Relaxed structures from a DFT study of N on O's site in LiNbO3 (R3c)

They can include metastable forms and reference structures, such as a clean host or a free molecule. Learned potentials proposed many of the starting structures, and made any amorphous part.

A periodic cell (Li16NNb16O47, charge -1), relaxed in r2SCAN:
80
Lattice="-5.1376 -8.8986 0 -10.2753 0 0 -5.1376 -2.9662 -9.2559" pbc="T T T"
Li -17.943 -7.416 -9.254
Li -15.413 -11.858 -9.248
Li -12.858 -7.424 -9.246
Li -5.133 -2.986 -9.208
Nb -17.969 -10.379 -8.554
Nb -12.844 -10.375 -8.559
Nb -15.399 -5.947 -8.559
Nb -10.271 -5.937 -8.545
O -14.52 -10.567 -7.675
O -9.372 -10.567 -7.686
O -17.287 -8.844 -7.666
O -12.155 -8.845 -7.67
O -14.414 -7.321 -7.679
O -9.289 -7.303 -7.663
O -11.951 -6.107 -7.67
O -6.817 -6.119 -7.693
O -14.704 -4.43 -7.706
O -9.583 -4.401 -7.663
O -6.717 -2.855 -7.69
O -11.85 -2.849 -7.671
Li -15.402 -8.899 -6.933
Li -10.27 -8.917 -6.92
Li -7.675 -4.458 -6.934
Li -12.872 -4.438 -6.921
Nb -12.838 -7.408 -6.231
Nb -7.7 -7.405 -6.233
Nb -10.276 -2.97 -6.233
Nb -5.17 -2.905 -6.221
O -16.103 -10.324 -5.358
O -13.836 -8.781 -5.355
O -16.292 -7.58 -5.352
O -11.174 -7.548 -5.351
O -13.548 -5.88 -5.358
O -8.39 -5.863 -5.37
O -11.257 -4.339 -5.357
O -6.15 -4.338 -5.358
O -13.717 -3.154 -5.36
N -10.947 -10.289 -5.349
O -8.657 -8.747 -5.325
O -8.61 -3.129 -5.345
Li -10.26 -5.942 -4.589
Li -5.144 -5.911 -4.634
Li -7.729 -1.474 -4.599
Li -2.584 -1.488 -4.619
Nb -10.324 -8.978 -3.96
Nb -15.411 -8.893 -3.925
Nb -12.863 -4.423 -3.941
Nb -7.682 -4.442 -3.934
O -9.614 -7.328 -3.075
O -9.373 -4.617 -3.063
O -11.974 -9.056 -3.001
O -6.809 -9.074 -3.039
O -14.724 -7.36 -3.035
O -11.878 -5.794 -3.045
O -6.719 -5.818 -3.034
O -4.255 -4.623 -3.042
O -12.152 -2.906 -3.039
O -7.018 -2.906 -3.03
O -9.292 -1.362 -3.038
O -4.138 -1.357 -3.008
Li -12.84 -7.403 -2.296
Li -7.745 -7.421 -2.328
Li -10.27 -2.991 -2.291
Li -5.136 -2.961 -2.302
Nb -10.263 -5.969 -1.665
Nb -5.139 -5.933 -1.608
Nb -7.708 -1.477 -1.601
Nb -2.563 -1.485 -1.606
O -10.936 -4.406 -0.764
O -13.545 -8.849 -0.717
O -8.391 -8.848 -0.724
O -11.277 -7.299 -0.734
O -6.119 -7.302 -0.726
O -13.739 -6.103 -0.723
O -8.595 -6.126 -0.735
O -5.828 -4.397 -0.723
O -8.688 -2.864 -0.746
O -3.557 -2.852 -0.722
O -11.163 -1.663 -0.731
O -6.032 -1.659 -0.714

A periodic cell (Li16NNb16O47, charge +1), relaxed in r2SCAN:
80
Lattice="-5.1376 -8.8986 0 -10.2753 0 0 -5.1376 -2.9662 -9.2559" pbc="T T T"
Li -17.965 -7.404 -9.241
Li -10.323 -2.989 -9.249
Nb -12.865 -10.564 -8.587
Nb -17.93 -10.365 -8.582
Nb -10.249 -5.935 -8.568
Nb -15.374 -5.952 -8.546
O -9.348 -10.629 -7.768
O -6.753 -3.015 -7.761
O -17.277 -8.849 -7.652
O -14.344 -7.327 -7.682
O -9.225 -7.285 -7.709
O -11.935 -6.3 -7.696
O -6.773 -6.128 -7.663
O -9.63 -4.406 -7.655
O -11.837 -2.857 -7.697
O -14.512 -10.55 -7.644
O -14.713 -4.395 -7.65
O -11.877 -9.409 -6.962
Li -9.988 -8.92 -7.027
Li -12.806 -4.45 -6.968
Li -15.395 -8.9 -6.918
Li -7.735 -4.498 -6.898
Nb -5.149 -2.961 -6.303
Nb -12.85 -7.379 -6.166
Nb -7.677 -7.391 -6.234
Nb -10.311 -2.939 -6.223
N -11.241 -10.14 -5.878
O -8.72 -8.765 -5.402
O -8.393 -5.867 -5.363
O -11.343 -4.31 -5.381
O -16.128 -10.308 -5.342
O -13.888 -8.741 -5.324
O -16.306 -7.57 -5.326
O -11.184 -7.461 -5.276
O -13.555 -5.861 -5.326
O -6.159 -4.313 -5.342
O -8.657 -3.162 -5.328
O -13.827 -3.073 -5.285
Li -7.749 -10.345 -4.646
Li -5.169 -5.898 -4.591
Li -10.264 -5.842 -4.595
Li -7.801 -1.487 -4.62
Nb -10.283 -8.83 -3.974
Nb -15.424 -8.879 -3.905
Nb -12.854 -4.435 -3.911
Nb -7.67 -4.443 -3.932
O -11.959 -9.098 -3.097
O -7.017 -2.889 -3.063
O -4.191 -1.345 -3.113
O -6.844 -9.052 -3.019
O -14.741 -7.357 -3
O -9.586 -7.365 -3.013
O -11.856 -5.756 -3.008
O -6.715 -5.814 -3.023
O -9.364 -4.658 -3.025
O -4.257 -4.626 -3.034
O -12.147 -2.884 -3.033
O -9.306 -1.363 -3.047
Li -12.822 -7.396 -2.312
Li -7.684 -7.401 -2.329
Li -10.237 -2.98 -2.315
Li -5.145 -2.947 -2.33
Nb -2.545 -1.518 -1.66
Nb -10.215 -5.912 -1.581
Nb -5.126 -5.916 -1.597
Nb -7.696 -1.449 -1.644
O -13.506 -8.809 -0.786
O -11.245 -7.295 -0.754
O -3.584 -2.835 -0.759
O -8.414 -8.852 -0.703
O -13.73 -6.082 -0.716
O -10.94 -4.389 -0.708
O -5.836 -4.382 -0.743
O -8.726 -2.804 -0.748
O -11.201 -1.668 -0.709
O -6.055 -1.673 -0.71
O -6.144 -7.24 -0.638
O -8.57 -6.075 -0.612
Li -7.713 -4.329 -0.133
Li -15.365 -8.887 -0.025

A periodic cell (Li16NNb16O47, charge +3), relaxed in r2SCAN:
80
Lattice="-5.1376 -8.8986 0 -10.2753 0 0 -5.1376 -2.9662 -9.2559" pbc="T T T"
Li -7.759 -7.421 -9.214
Li -10.367 -3.033 -9.212
Nb -13.078 -10.345 -8.813
Nb -17.942 -10.365 -8.571
Nb -10.238 -5.934 -8.574
Nb -15.412 -5.999 -8.542
O -9.372 -10.586 -7.707
O -14.563 -10.544 -7.664
O -14.366 -7.312 -7.669
O -9.209 -7.281 -7.701
O -11.918 -6.335 -7.682
O -14.682 -4.387 -7.675
O -9.64 -4.404 -7.657
O -11.865 -2.867 -7.697
O -17.295 -8.845 -7.646
O -6.769 -6.092 -7.591
O -6.874 -2.724 -7.432
O -11.922 -9.372 -7.278
Li -10.072 -8.871 -7.061
Li -12.707 -4.547 -7.033
Li -15.417 -8.89 -6.888
Li -7.784 -4.462 -6.84
N -11.818 -10.557 -6.448
Nb -4.993 -3.079 -6.375
Nb -12.836 -7.398 -6.158
Nb -7.713 -7.417 -6.224
Nb -10.324 -2.938 -6.229
O -13.88 -8.768 -5.363
O -8.823 -8.816 -5.392
O -11.344 -4.339 -5.395
O -16.134 -10.321 -5.334
O -16.339 -7.603 -5.319
O -11.171 -7.625 -5.262
O -13.534 -5.882 -5.328
O -8.376 -5.889 -5.333
O -6.114 -4.214 -5.334
O -8.697 -3.217 -5.312
O -13.743 -3.066 -5.265
Li -10.264 -5.818 -4.701
Li -7.862 -1.516 -4.672
Li -7.729 -10.31 -4.63
Li -5.167 -5.926 -4.577
Nb -15.413 -8.885 -3.917
Nb -12.848 -4.407 -3.931
Nb -7.683 -4.422 -3.912
Nb -10.159 -8.734 -3.807
O -11.888 -9.102 -3.105
O -6.677 -5.788 -3.056
O -7.011 -2.879 -3.058
O -9.266 -1.349 -3.062
O -4.15 -1.349 -3.066
O -6.826 -9.094 -3.016
O -14.742 -7.359 -3.025
O -11.818 -5.806 -3.028
O -9.367 -4.633 -3.007
O -4.214 -4.636 -3.038
O -12.113 -2.922 -2.977
O -9.444 -7.313 -2.885
Li -7.543 -7.39 -2.455
Li -10.181 -2.93 -2.352
Li -12.868 -7.433 -2.338
Li -5.137 -2.95 -2.331
Nb -5.126 -5.925 -1.597
Nb -10.372 -5.838 -1.641
Nb -7.692 -1.452 -1.644
Nb -2.512 -1.546 -1.637
O -13.478 -8.785 -0.791
O -8.427 -8.857 -0.659
O -11.213 -7.266 -0.723
O -6.182 -7.279 -0.723
O -13.729 -6.101 -0.718
O -5.823 -4.396 -0.738
O -11.003 -4.338 -0.686
O -8.746 -2.772 -0.738
O -3.568 -2.844 -0.742
O -6.056 -1.692 -0.699
O -8.604 -5.945 -0.615
O -11.207 -1.603 -0.633
Li -15.341 -8.836 -0.154
Li -7.69 -4.242 -0.109

A periodic cell (Li16NNb16O47, charge +3, atomic moments summing to 1.5 μB), relaxed in r2SCAN:
80
Lattice="-5.1376 -8.8986 0 -10.2753 0 0 -5.1376 -2.9662 -9.2559" pbc="T T T"
Li -7.753 -7.415 -9.232
Li -10.404 -3.019 -9.243
Nb -12.943 -10.7 -8.73
Nb -17.935 -10.36 -8.574
Nb -15.409 -6.056 -8.591
Nb -10.248 -5.92 -8.568
O -6.701 -3.007 -7.79
O -9.37 -10.622 -7.71
O -14.351 -7.333 -7.667
O -9.194 -7.255 -7.713
O -11.917 -6.327 -7.653
O -14.582 -4.482 -7.668
O -11.817 -2.838 -7.698
O -14.469 -10.546 -7.617
O -17.302 -8.853 -7.628
O -6.75 -6.108 -7.608
O -9.634 -4.398 -7.646
Li -9.896 -8.882 -7.121
O -11.845 -9.398 -6.967
Li -12.664 -4.494 -7.038
Li -15.374 -8.917 -6.903
Li -7.746 -4.473 -6.893
Nb -5.005 -3.202 -6.459
Nb -7.695 -7.377 -6.22
Nb -10.303 -2.922 -6.213
Nb -12.881 -7.309 -6.111
N -11.406 -10.103 -6.017
O -8.822 -8.767 -5.421
O -11.35 -4.306 -5.388
O -6.15 -4.246 -5.371
O -16.125 -10.296 -5.334
O -13.871 -8.73 -5.325
O -16.333 -7.572 -5.302
O -8.394 -5.86 -5.338
O -13.612 -5.819 -5.302
O -13.816 -3.077 -5.308
O -8.645 -3.146 -5.319
O -11.222 -7.498 -5.21
Li -7.771 -10.332 -4.714
Li -10.28 -5.807 -4.64
Li -5.206 -5.895 -4.545
Li -7.903 -1.476 -4.497
Nb -15.436 -8.861 -3.895
Nb -10.203 -8.754 -3.86
Nb -12.838 -4.448 -3.894
Nb -7.7 -4.414 -3.915
O -11.913 -9.118 -3.101
O -6.688 -5.773 -3.052
O -7.027 -2.87 -3.063
O -4.157 -1.35 -3.122
O -6.835 -9.046 -2.99
O -14.748 -7.342 -2.993
O -11.84 -5.768 -3.01
O -9.37 -4.648 -2.996
O -4.233 -4.603 -3.008
O -12.099 -2.891 -3.037
O -9.295 -1.337 -3.037
O -9.494 -7.331 -2.929
Li -7.598 -7.361 -2.405
Li -10.199 -2.954 -2.354
Li -5.155 -2.932 -2.353
Li -12.832 -7.412 -2.316
Nb -2.515 -1.592 -1.7
Nb -10.214 -5.908 -1.555
Nb -5.129 -5.893 -1.59
Nb -7.71 -1.46 -1.621
O -13.504 -8.809 -0.767
O -8.735 -2.827 -0.752
O -3.584 -2.842 -0.758
O -8.518 -8.911 -0.742
O -11.259 -7.282 -0.745
O -6.197 -7.225 -0.657
O -13.755 -6.092 -0.685
O -10.992 -4.385 -0.688
O -5.84 -4.381 -0.722
O -11.205 -1.663 -0.69
O -6.068 -1.685 -0.689
O -8.6 -6.07 -0.569
Li -15.387 -8.85 -0.147
Li -7.696 -4.346 -0.085

A periodic cell (Li16NNb16O47, atomic moments summing to 0.7 μB), relaxed in r2SCAN:
80
Lattice="-5.1376 -8.8986 0 -10.2753 0 0 -5.1376 -2.9662 -9.2559" pbc="T T T"
Li -17.973 -7.411 -9.252
Li -12.837 -7.411 -9.254
Li -10.277 -2.964 -9.239
Nb -15.41 -5.958 -8.572
Nb -17.978 -10.374 -8.544
Nb -12.839 -10.389 -8.55
Nb -10.268 -5.928 -8.55
O -14.515 -10.567 -7.669
O -9.387 -10.554 -7.679
O -17.293 -8.836 -7.664
O -14.41 -7.31 -7.676
O -9.268 -7.286 -7.669
O -11.946 -6.132 -7.674
O -6.803 -6.106 -7.686
O -14.7 -4.403 -7.717
O -9.594 -4.389 -7.668
O -6.713 -2.874 -7.687
O -11.854 -2.844 -7.666
O -12.138 -8.869 -7.65
Li -10.221 -8.872 -6.969
Li -15.411 -8.906 -6.929
Li -12.829 -4.462 -6.946
Li -7.711 -4.461 -6.928
Nb -5.122 -3.03 -6.284
Nb -12.851 -7.424 -6.237
Nb -7.698 -7.405 -6.225
Nb -10.28 -2.965 -6.231
O -16.105 -10.322 -5.357
O -13.845 -8.786 -5.356
O -16.288 -7.583 -5.352
O -11.166 -7.616 -5.362
O -13.522 -5.886 -5.356
O -8.382 -5.854 -5.365
O -6.122 -4.351 -5.352
O -11.269 -4.335 -5.358
O -13.743 -3.164 -5.356
N -10.98 -10.321 -5.344
O -8.668 -8.744 -5.329
O -8.609 -3.146 -5.348
Li -7.724 -10.378 -4.634
Li -10.257 -5.94 -4.612
Li -5.13 -5.934 -4.608
Li -7.768 -1.491 -4.578
Nb -15.422 -8.891 -3.92
Nb -10.305 -8.889 -3.903
Nb -12.841 -4.45 -3.92
Nb -7.701 -4.44 -3.919
O -9.582 -7.308 -3.058
O -7.014 -2.887 -3.052
O -4.178 -1.373 -3.057
O -6.828 -9.08 -3.049
O -11.964 -9.033 -2.99
O -14.733 -7.359 -3.035
O -11.857 -5.81 -3.036
O -6.719 -5.806 -3.03
O -9.376 -4.61 -3.04
O -4.246 -4.638 -3.044
O -12.166 -2.905 -3.047
O -9.287 -1.355 -3.039
Li -12.855 -7.397 -2.286
Li -7.712 -7.413 -2.319
Li -10.273 -2.971 -2.307
Li -5.142 -2.977 -2.299
Nb -10.261 -5.949 -1.62
Nb -5.14 -5.932 -1.605
Nb -7.709 -1.471 -1.599
Nb -2.571 -1.48 -1.613
O -13.535 -8.838 -0.716
O -8.402 -8.84 -0.739
O -11.266 -7.288 -0.72
O -6.132 -7.301 -0.73
O -13.739 -6.109 -0.723
O -8.597 -6.113 -0.712
O -10.951 -4.387 -0.744
O -5.821 -4.39 -0.728
O -8.699 -2.853 -0.745
O -3.568 -2.846 -0.737
O -11.178 -1.661 -0.735
O -6.037 -1.661 -0.715
Li -10.273 -0.002 -0.001

A periodic cell (Li16NNb16O47, charge +2, atomic moments summing to 0.7 μB), relaxed in r2SCAN:
80
Lattice="-5.1376 -8.8986 0 -10.2753 0 0 -5.1376 -2.9662 -9.2559" pbc="T T T"
Li -7.713 -7.403 -9.239
Li -10.357 -3.001 -9.246
Nb -12.894 -10.646 -8.654
Nb -17.934 -10.362 -8.571
Nb -15.391 -6.013 -8.575
Nb -10.251 -5.921 -8.572
O -6.726 -3.023 -7.772
O -9.355 -10.614 -7.735
O -14.349 -7.337 -7.679
O -9.208 -7.26 -7.716
O -11.929 -6.325 -7.687
O -14.66 -4.425 -7.689
O -9.631 -4.395 -7.655
O -11.823 -2.844 -7.692
O -14.482 -10.537 -7.625
O -17.287 -8.845 -7.643
O -6.763 -6.117 -7.641
Li -9.936 -8.882 -7.097
Li -12.743 -4.474 -7
O -11.845 -9.456 -6.87
Li -15.39 -8.906 -6.908
Li -7.745 -4.489 -6.897
Nb -5.069 -3.107 -6.378
Nb -7.688 -7.381 -6.228
Nb -10.302 -2.932 -6.215
Nb -12.864 -7.353 -6.145
N -11.226 -10.123 -5.893
O -8.774 -8.763 -5.425
O -8.385 -5.854 -5.353
O -11.33 -4.312 -5.379
O -16.124 -10.301 -5.338
O -13.887 -8.73 -5.318
O -16.321 -7.567 -5.315
O -13.581 -5.835 -5.328
O -6.143 -4.273 -5.347
O -13.797 -3.079 -5.315
O -8.637 -3.143 -5.33
O -11.208 -7.459 -5.248
Li -7.756 -10.331 -4.676
Li -5.18 -5.9 -4.561
Li -10.264 -5.839 -4.606
Li -7.862 -1.465 -4.544
Nb -15.436 -8.87 -3.899
Nb -10.278 -8.816 -3.944
Nb -12.843 -4.449 -3.906
Nb -7.702 -4.426 -3.913
O -11.957 -9.102 -3.094
O -7.025 -2.875 -3.064
O -4.186 -1.349 -3.126
O -6.852 -9.045 -3.015
O -14.752 -7.347 -2.993
O -9.572 -7.346 -2.999
O -11.858 -5.765 -3.005
O -6.711 -5.789 -3.032
O -9.377 -4.643 -3.016
O -4.247 -4.615 -3.03
O -12.13 -2.884 -3.044
O -9.308 -1.349 -3.04
Li -7.673 -7.384 -2.368
Li -12.835 -7.403 -2.308
Li -10.231 -2.967 -2.324
Li -5.153 -2.943 -2.341
Nb -2.532 -1.558 -1.692
Nb -10.214 -5.932 -1.574
Nb -5.125 -5.904 -1.593
Nb -7.709 -1.452 -1.627
O -13.509 -8.807 -0.77
O -8.727 -2.821 -0.754
O -3.589 -2.835 -0.764
O -8.456 -8.874 -0.724
O -11.253 -7.294 -0.747
O -13.739 -6.083 -0.704
O -10.956 -4.389 -0.705
O -5.833 -4.372 -0.743
O -11.207 -1.672 -0.715
O -6.063 -1.672 -0.7
O -6.161 -7.218 -0.622
O -8.583 -6.078 -0.608
Li -15.37 -8.881 -0.062
Li -7.702 -4.344 -0.119

A periodic cell (Li16NNb16O47, charge +5), relaxed in r2SCAN:
80
Lattice="-5.1376 -8.8986 0 -10.2753 0 0 -5.1376 -2.9662 -9.2559" pbc="T T T"
Li -7.774 -7.463 -9.172
Li -10.38 -3.026 -9.224
Nb -12.942 -10.678 -8.723
Nb -15.577 -5.931 -8.68
Nb -17.889 -10.384 -8.565
Nb -10.262 -5.91 -8.483
Li -10.034 -8.941 -8.26
O -9.372 -10.643 -7.714
O -14.524 -7.352 -7.678
O -11.796 -2.846 -7.667
O -14.49 -10.533 -7.616
O -17.346 -8.848 -7.6
O -9.266 -7.309 -7.636
O -6.799 -6.098 -7.595
O -14.551 -4.551 -7.598
O -9.597 -4.398 -7.595
O -6.697 -2.853 -7.628
O -11.904 -6.281 -7.472
O -12.053 -9.072 -7.298
Li -12.618 -4.457 -6.966
Li -15.502 -8.964 -6.904
Li -7.724 -4.45 -6.845
Nb -4.947 -3.21 -6.491
N -11.33 -9.34 -6.295
Nb -13.254 -7.238 -6.327
Nb -7.778 -7.438 -6.167
Nb -10.262 -2.901 -6.206
O -11.278 -8.33 -5.519
O -11.338 -4.274 -5.351
O -6.141 -4.207 -5.356
O -16.093 -10.285 -5.314
O -13.854 -8.719 -5.317
O -16.359 -7.583 -5.297
O -8.404 -5.867 -5.315
O -13.669 -5.795 -5.27
O -13.797 -3.06 -5.283
O -8.623 -3.112 -5.279
O -8.774 -8.795 -5.223
Li -17.962 -10.377 -4.734
Li -5.269 -5.883 -4.595
Li -10.189 -5.611 -4.521
Li -7.938 -1.432 -4.439
Nb -15.468 -8.855 -3.878
Nb -12.815 -4.442 -3.892
Nb -7.653 -4.383 -3.93
Nb -10.076 -8.865 -3.68
O -11.856 -9.115 -3.095
O -11.806 -5.817 -3.088
O -6.675 -5.768 -3.052
O -6.841 -9.064 -2.955
O -14.734 -7.34 -2.977
O -9.34 -4.652 -2.985
O -4.209 -4.562 -2.961
O -12.08 -2.907 -2.974
O -7.016 -2.868 -3.009
O -4.147 -1.476 -2.955
O -9.275 -1.3 -3.011
O -9.48 -7.32 -2.894
Li -10.149 -2.952 -2.481
Li -7.579 -7.341 -2.377
Li -12.805 -7.455 -2.343
Li -5.186 -2.979 -2.22
Nb -5.108 -5.87 -1.681
Nb -2.522 -1.629 -1.645
Nb -7.716 -1.481 -1.577
Nb -10.215 -5.874 -1.549
O -13.47 -8.8 -0.754
O -8.493 -8.928 -0.717
O -11.265 -7.251 -0.732
O -11.042 -4.346 -0.704
O -8.742 -2.828 -0.726
O -6.195 -7.165 -0.621
O -13.829 -6.105 -0.595
O -8.627 -6.058 -0.552
O -5.794 -4.416 -0.621
O -3.529 -2.847 -0.635
O -6.064 -1.723 -0.631
O -11.167 -1.541 -0.611
Li -7.694 -4.374 -0.26
Li -15.342 -8.73 -0.248

A periodic cell (Li16NNb16O47, charge +4, atomic moments summing to 0.8 μB), relaxed in r2SCAN:
80
Lattice="-5.1376 -8.8986 0 -10.2753 0 0 -5.1376 -2.9662 -9.2559" pbc="T T T"
Li -7.778 -7.431 -9.208
Li -10.404 -3.047 -9.196
Nb -13.15 -10.355 -8.932
Nb -15.422 -6.052 -8.565
Nb -10.231 -5.936 -8.565
Nb -17.957 -10.362 -8.548
O -14.553 -10.554 -7.681
O -9.395 -10.591 -7.659
O -14.368 -7.329 -7.66
O -9.198 -7.276 -7.691
O -11.909 -6.356 -7.666
O -11.86 -2.853 -7.682
O -17.297 -8.84 -7.641
O -6.755 -6.079 -7.584
O -14.607 -4.452 -7.639
O -9.639 -4.403 -7.645
O -6.855 -2.659 -7.459
O -12 -9.381 -7.284
Li -12.623 -4.572 -7.06
Li -10.063 -8.832 -7.032
Li -15.416 -8.907 -6.88
Li -7.781 -4.473 -6.838
N -11.805 -10.521 -6.58
Nb -4.892 -3.178 -6.388
Nb -7.702 -7.41 -6.216
Nb -10.307 -2.932 -6.219
Nb -12.857 -7.382 -6.14
O -8.81 -8.794 -5.378
O -11.327 -4.335 -5.383
O -16.128 -10.315 -5.335
O -13.867 -8.78 -5.344
O -11.176 -7.663 -5.281
O -16.331 -7.598 -5.31
O -13.54 -5.87 -5.307
O -8.361 -5.865 -5.338
O -6.098 -4.183 -5.349
O -8.652 -3.163 -5.327
O -13.707 -3.065 -5.254
Li -10.255 -5.845 -4.753
Li -7.717 -10.286 -4.629
Li -5.178 -5.923 -4.561
Li -7.861 -1.491 -4.549
Nb -15.412 -8.884 -3.913
Nb -12.831 -4.417 -3.91
Nb -7.705 -4.407 -3.905
Nb -10.162 -8.745 -3.799
O -11.892 -9.109 -3.093
O -6.669 -5.762 -3.068
O -4.145 -1.361 -3.082
O -6.825 -9.107 -3.013
O -14.758 -7.357 -3.006
O -11.835 -5.839 -3.035
O -9.382 -4.62 -3.018
O -4.198 -4.629 -3.023
O -12.089 -2.935 -2.957
O -7.018 -2.87 -3.049
O -9.267 -1.341 -3.041
O -9.454 -7.305 -2.895
Li -7.538 -7.385 -2.564
Li -10.164 -2.929 -2.355
Li -12.89 -7.454 -2.326
Li -5.143 -2.947 -2.331
Nb -10.396 -5.856 -1.664
Nb -5.137 -5.914 -1.592
Nb -2.503 -1.567 -1.642
Nb -7.694 -1.454 -1.622
O -13.476 -8.783 -0.769
O -8.495 -8.869 -0.715
O -11.219 -7.257 -0.705
O -6.215 -7.266 -0.708
O -13.752 -6.112 -0.697
O -5.824 -4.388 -0.733
O -11.024 -4.345 -0.695
O -8.765 -2.776 -0.735
O -3.571 -2.845 -0.739
O -6.067 -1.698 -0.676
O -8.627 -5.908 -0.648
O -11.225 -1.581 -0.591
Li -15.356 -8.816 -0.228
Li -7.675 -4.235 -0.111

A periodic cell (Li16NNb16O47, charge +5), relaxed in r2SCAN:
80
Lattice="-5.1376 -8.8986 0 -10.2753 0 0 -5.1376 -2.9662 -9.2559" pbc="T T T"
Li -12.785 -7.483 -9.187
Li -10.185 -3.06 -9.226
Nb -17.682 -10.333 -8.708
Nb -15.356 -6.113 -8.698
Nb -12.887 -10.416 -8.485
Nb -10.304 -5.9 -8.534
Li -10.363 -8.73 -8.185
O -17.26 -8.809 -7.67
O -12.2 -8.836 -7.675
O -9.221 -7.272 -7.675
O -14.608 -4.483 -7.698
O -9.641 -4.365 -7.653
O -14.538 -10.6 -7.609
O -14.457 -7.321 -7.601
O -11.916 -6.188 -7.59
O -6.76 -5.908 -7.606
O -11.942 -2.838 -7.578
O -6.629 -2.719 -7.392
O -9.391 -10.233 -7.131
Li -12.731 -4.548 -6.92
Li -7.839 -4.304 -6.936
Li -15.407 -8.953 -6.842
Nb -7.56 -7.174 -6.454
Nb -5.087 -3.45 -6.371
Nb -12.833 -7.507 -6.179
Nb -10.349 -3.002 -6.197
N -9.546 -9.821 -5.942
O -8.74 -8.948 -5.496
O -16.124 -10.366 -5.287
O -13.861 -8.838 -5.315
O -11.157 -7.793 -5.262
O -16.363 -7.65 -5.344
O -8.431 -5.975 -5.287
O -13.509 -5.949 -5.313
O -6.122 -4.512 -5.273
O -11.322 -4.369 -5.315
O -8.635 -3.25 -5.333
O -13.832 -3.178 -5.292
Li -10.315 -5.987 -4.814
Li -15.372 -6.07 -4.55
Li -8.02 -1.589 -4.495
Li -12.769 -1.703 -4.428
Nb -15.495 -8.921 -3.912
Nb -12.86 -4.541 -3.876
Nb -7.728 -4.472 -3.899
Nb -10.332 -8.8 -3.714
O -7.05 -2.903 -3.088
O -4.194 -1.367 -3.087
O -6.867 -9.13 -3.011
O -14.79 -7.389 -3.016
O -11.865 -5.887 -2.966
O -4.265 -4.698 -2.982
O -9.427 -4.6 -2.968
O -12.213 -2.968 -3.013
O -9.302 -1.339 -2.97
O -11.996 -9.083 -2.94
O -9.515 -7.358 -2.941
O -6.799 -5.84 -2.941
Li -10.34 -2.89 -2.483
Li -12.941 -7.429 -2.391
Li -5.136 -2.979 -2.346
Li -7.68 -7.493 -2.207
Nb -5.214 -5.97 -1.654
Nb -10.195 -5.847 -1.66
Nb -7.748 -1.496 -1.551
Nb -2.588 -1.539 -1.571
O -11.178 -7.368 -0.71
O -8.701 -2.956 -0.702
O -3.617 -2.874 -0.735
O -11.172 -1.737 -0.737
O -6.062 -1.715 -0.705
O -13.535 -8.905 -0.589
O -8.338 -8.884 -0.636
O -6.146 -7.307 -0.621
O -13.86 -6.253 -0.555
O -8.646 -6.138 -0.645
O -11.079 -4.474 -0.632
O -5.795 -4.498 -0.593
Li -15.456 -8.956 -0.452
Li -2.749 -4.511 -0.159

A periodic cell (Li16NNb16O47, charge +5), relaxed in r2SCAN:
80
Lattice="-5.1376 -8.8986 0 -10.2753 0 0 -5.1376 -2.9662 -9.2559" pbc="T T T"
Li -7.785 -7.441 -9.205
Li -10.445 -3.056 -9.158
Nb -13.233 -10.376 -9.089
Nb -15.419 -6.085 -8.58
Nb -10.219 -5.951 -8.551
Nb -17.977 -10.35 -8.523
O -14.527 -10.58 -7.716
O -14.36 -7.355 -7.652
O -9.188 -7.276 -7.667
O -11.858 -2.827 -7.663
O -9.411 -10.57 -7.559
O -17.286 -8.833 -7.631
O -11.9 -6.37 -7.641
O -6.739 -6.064 -7.574
O -14.522 -4.517 -7.619
O -9.639 -4.411 -7.628
O -6.848 -2.585 -7.496
O -12.137 -9.394 -7.317
Li -12.541 -4.578 -7.103
Li -15.396 -8.942 -6.897
Li -10.016 -8.773 -6.887
N -11.761 -10.458 -6.752
Li -7.791 -4.535 -6.82
Nb -4.788 -3.251 -6.391
Nb -7.666 -7.398 -6.211
Nb -10.289 -2.933 -6.209
Nb -12.89 -7.346 -6.117
O -11.296 -4.34 -5.373
O -6.083 -4.136 -5.367
O -16.11 -10.307 -5.341
O -13.856 -8.784 -5.328
O -8.772 -8.758 -5.34
O -11.181 -7.746 -5.329
O -16.318 -7.574 -5.272
O -13.563 -5.855 -5.277
O -8.337 -5.846 -5.335
O -8.605 -3.109 -5.341
O -13.646 -3.076 -5.236
Li -10.24 -5.882 -4.804
Li -7.703 -10.267 -4.633
Li -5.191 -5.904 -4.537
Li -7.881 -1.459 -4.425
Nb -15.409 -8.89 -3.907
Nb -12.816 -4.421 -3.89
Nb -7.716 -4.378 -3.904
Nb -10.178 -8.762 -3.788
O -11.906 -9.108 -3.07
O -11.85 -5.881 -3.057
O -6.656 -5.726 -3.069
O -4.153 -1.384 -3.109
O -6.821 -9.123 -3.006
O -14.785 -7.374 -2.953
O -9.387 -4.601 -3.033
O -4.177 -4.633 -2.989
O -7.023 -2.852 -3.028
O -9.27 -1.332 -3.009
O -9.475 -7.297 -2.914
O -12.066 -2.947 -2.94
Li -7.554 -7.371 -2.817
Li -10.148 -2.931 -2.365
Li -12.915 -7.468 -2.306
Li -5.142 -2.951 -2.335
Nb -10.431 -5.859 -1.689
Nb -5.152 -5.902 -1.58
Nb -2.51 -1.594 -1.648
Nb -7.687 -1.456 -1.588
O -8.594 -8.906 -0.794
O -13.47 -8.777 -0.733
O -11.224 -7.235 -0.68
O -13.78 -6.117 -0.662
O -8.649 -5.87 -0.698
O -5.835 -4.384 -0.717
O -11.044 -4.343 -0.7
O -3.58 -2.862 -0.737
O -8.78 -2.779 -0.728
O -6.241 -7.259 -0.647
O -6.078 -1.704 -0.637
O -11.257 -1.568 -0.553
Li -15.379 -8.83 -0.439
Li -7.678 -4.235 -0.098
